Relaxed structures: Ga4AlP4As

One point defect at a time was put into Ga4AlP4As: As-on-P antisite (site 1 of 4); Ga vacancy (site 3 of 4). The perfect cell has 30 atoms. Its lattice was held, and the atoms relaxed.

Ga4AlP4As (Cm), relaxed in PBEsol (VASP):
{"group": "Cm", "cell": {"a": 12.864, "b": 3.88, "c": 9.503, "beta": 119.5}, "sites": [["Al", "2a", 0.2939, 0.5, 0.1987], ["As", "2a", 0.4997, 0.5, 0.2497], ["Ga", "2a", 0.1053, 0.5, 0.4088], ["Ga", "2a", 0.2009, 0, 0.8007], ["Ga", "2a", 0.4014, 0, 0.5997], ["Ga", "2a", 0.4984, 0.5, 0.992], ["P", "2a", 0.1016, 0.5, 0.6539], ["P", "2a", 0.1981, 0, 0.0476], ["P", "2a", 0.302, 0.5, 0.4527], ["P", "2a", 0.3988, 0, 0.8461]]}

A neutral As-on-P antisite (site 1 of 4) in Ga4AlP4As (Cm), 30-atom cell, relaxed in r2SCAN (VASP):
30
Lattice="6.4444 -5.8307 -0.0001 6.4444 5.8307 -0.0001 -4.6869 0 8.2844" pbc="T T T"
Ga 6.41 -1.944 0.065
Ga -0.011 -0.008 0.056
Ga 6.433 1.952 0.056
P 7.022 -3.893 1.258
P 7.022 0.006 1.258
P 7.036 3.887 1.272
Ga 2.926 -1.944 1.647
Ga 9.355 0.002 1.654
Ga 2.911 1.942 1.654
P 3.5 -3.891 2.866
P 3.5 0.004 2.866
P 3.529 3.887 2.856
Ga 5.825 -3.935 3.287
Ga 5.825 0.048 3.287
Ga 5.851 3.887 3.313
As 6.43 -1.944 4.544
P -0.012 -0.011 4.541
P 6.432 1.954 4.541
Ga 2.318 -3.887 4.902
Ga 2.318 -0.001 4.902
Ga 2.382 3.887 4.905
As 2.921 -1.944 6.225
As -3.494 0.007 6.217
As 2.95 1.936 6.217
Al -1.098 0.007 6.642
Al 5.347 1.937 6.642
Al 5.31 -1.944 6.696
P -0.582 -1.944 7.881
P 5.872 0.005 7.901
P -0.572 1.939 7.901

A neutral As-on-P antisite (site 1 of 4) in Ga4AlP4As (Cm), 30-atom cell, relaxed in PBEsol (VASP):
30
Lattice="6.4318 -5.8203 -0.0004 6.4318 5.8203 -0.0004 -4.6782 0 8.2714" pbc="T T T"
Ga 6.395 -1.94 0.069
Ga -0.011 -0.009 0.059
Ga 6.421 1.949 0.058
P 7.008 -3.886 1.256
P 7.008 0.006 1.256
P 7.023 3.88 1.27
Ga 2.919 -1.94 1.645
Ga 9.335 0.002 1.652
Ga 2.904 1.938 1.653
P 3.523 3.88 2.848
P 3.493 -3.884 2.86
P 3.493 0.004 2.86
Ga 5.811 -3.93 3.28
Ga 5.811 0.05 3.28
Ga 5.839 3.88 3.306
As 6.419 -1.94 4.532
P -0.011 -0.011 4.527
P 6.421 1.952 4.527
Ga 2.312 -3.879 4.891
Ga 2.312 -0.001 4.891
Ga 2.381 3.88 4.892
As 2.908 -1.94 6.216
As -3.492 0.008 6.207
As 2.94 1.932 6.207
Al -1.092 0.008 6.631
Al 5.34 1.933 6.63
Al 5.3 -1.94 6.688
P -0.582 -1.94 7.874
P 5.863 0.006 7.896
P -0.569 1.934 7.896

A neutral Ga vacancy (site 3 of 4) in Ga4AlP4As (Cm), 30-atom cell, relaxed in r2SCAN (VASP):
29
Lattice="6.4444 -5.8307 -0.0001 6.4444 5.8307 -0.0001 -4.6869 0 8.2844" pbc="T T T"
Ga 6.43 -1.907 0.113
Ga -0.015 0 0.058
Ga 6.43 1.907 0.113
P 7.036 -3.895 1.274
P 7.036 3.895 1.274
P 6.992 0 1.369
Ga 9.325 0 1.628
Ga 2.95 -1.902 1.685
Ga 2.95 1.902 1.685
P 3.508 -3.891 2.859
P 3.63 0 2.903
P 3.508 3.891 2.859
Ga 5.839 -3.866 3.315
Ga 5.839 3.866 3.315
P 6.409 -1.924 4.492
P -0.014 0 4.539
P 6.409 1.924 4.492
Ga 2.266 -3.898 4.87
Ga 2.332 0 4.852
Ga 2.266 3.898 4.87
As 2.921 -1.928 6.23
As -3.505 0 6.205
As 2.921 1.928 6.23
Al 5.357 -1.948 6.6
Al 5.357 1.948 6.6
Al -1.089 0 6.651
P -0.57 -1.947 7.894
P 5.869 0 7.867
P -0.57 1.947 7.894

A neutral Ga vacancy (site 3 of 4) in Ga4AlP4As (Cm), 30-atom cell, relaxed in PBEsol (VASP):
29
Lattice="6.4318 -5.8203 -0.0004 6.4318 5.8203 -0.0004 -4.6782 0 8.2714" pbc="T T T"
Ga 6.43 -1.888 0.136
Ga -0.024 0 0.062
Ga 6.43 1.888 0.136
P 7.03 -3.891 1.279
P 7.03 3.891 1.279
P 6.937 0 1.46
Ga 9.286 0 1.627
Ga 2.957 -1.89 1.69
Ga 2.957 1.89 1.69
P 3.5 -3.885 2.857
P 3.708 0 2.911
P 3.5 3.885 2.857
Ga 5.831 -3.847 3.32
Ga 5.831 3.847 3.32
P 6.364 -1.84 4.42
P 6.364 1.84 4.42
P -0.006 0 4.522
Ga 2.339 0 4.819
Ga 2.232 -3.89 4.854
Ga 2.232 3.89 4.854
As 2.905 -1.925 6.222
As -3.504 0 6.194
As 2.905 1.925 6.222
Al 5.355 -1.943 6.563
Al -1.075 0 6.642
Al 5.355 1.943 6.563
P -0.558 -1.951 7.885
P 5.843 0 7.858
P -0.558 1.951 7.885
